Computed properties of Ta3Nb2W5 (P2/m)

The starting structure is that of TaW (Cmmm), with 2/5 of the Ta replaced by Nb in one ordered arrangement.

How was it computed?
Our DFT code relaxed the cell in r2SCAN, with our DFT code's soft PAW datasets, plane waves to 500 eV, Gaussian smearing of 0.1 eV. A copy was also relaxed with PBEsol (our DFT code) and the machine-learned potential MACE-MPA-0.

Computing times, on virtual CPUs of a shared AMD EPYC server
Method | k-points | One run
r2SCAN (our DFT code) | 12×7×3 | 97 s on 1 CPU
r2SCAN (VASP) | 12×7×3 | not given
PBEsol (our DFT code) | 12×7×3 | 66 s on 1 CPU
r2SCAN+SOC (our DFT code) | 12×7×3 | 97 s on 2 CPUs
HSE06 (our DFT code) | 11×7×3 | 40 s on 8 CPUs
MACE-MPA-0 | n/a | under 1 s on 1 CPU
One run is the wall time to compute the 10-atom cell from scratch, at fixed geometry with those k-points, plus any analysis of its bands, orbitals and charges, which differs between methods.

The density of states is a broadened average over interpolated bands, and can be 20% or more from the value at the Fermi level itself.

Where are the atoms?
The crystal is monoclinic (P2/m). Its primitive cell in JSON:
{"lattice_angstrom": [[2.7943, 0.0, -0.0028], [0.0, 4.5433, 0.0], [-0.8135, 0.0, 13.2068]], "species": ["Nb", "Nb", "Ta", "Ta", "Ta", "W", "W", "W", "W", "W"], "fractional": [[0.1973, 0.0, 0.5999], [0.8027, 0.0, 0.4001], [0.597, 0.0, 0.8], [0.403, 0.0, 0.2], [0.0, 0.0, 0.0], [0.9042, 0.5, 0.7001], [0.5, 0.5, 0.5], [0.0958, 0.5, 0.2999], [0.7001, 0.5, 0.1], [0.2999, 0.5, 0.9]]}

What does the calculation predict?
Property | r2SCAN | PBEsol | MACE-MPA-0
Formation energy (eV/atom) | −0.055 | −0.065 | −0.060
Volume per atom (Å³) | 16.77 | 16.47 | 16.99
Bulk modulus (GPa) | n/a | 257 | 290
Density of states at E_F (states/eV per atom) | 0.66 | 0.65 | n/a

It has no band gap in r2SCAN, and the states at the Fermi level are mainly W d and Ta d. It has none in HSE06 either. With 16×10×4 k-points in place of 12×7×3, r2SCAN gives a density of states at E_F of 0.74 states/eV per atom.

What is known of its stability?
At 0 K, PBEsol finds no imaginary vibration at the zone centre.